Relaxed structures: Bi2O2Se

In Bi2O2Se, every Se atom was replaced by S or Te. Each began in the structure of Bi2O2Se, and the atoms and the lattice relaxed within its symmetry.

Bi2O2Te (I4/mmm), held on the lattice of Bi2O2Se, relaxed in PBEsol (VASP):
{"group": "I4/mmm", "cell": {"a": 3.874, "c": 12.149}, "sites": [["Bi", "4e", 0, 0, 0.3518], ["O", "4d", 0, 0.5, 0.25], ["Te", "2a", 0, 0, 0]]}
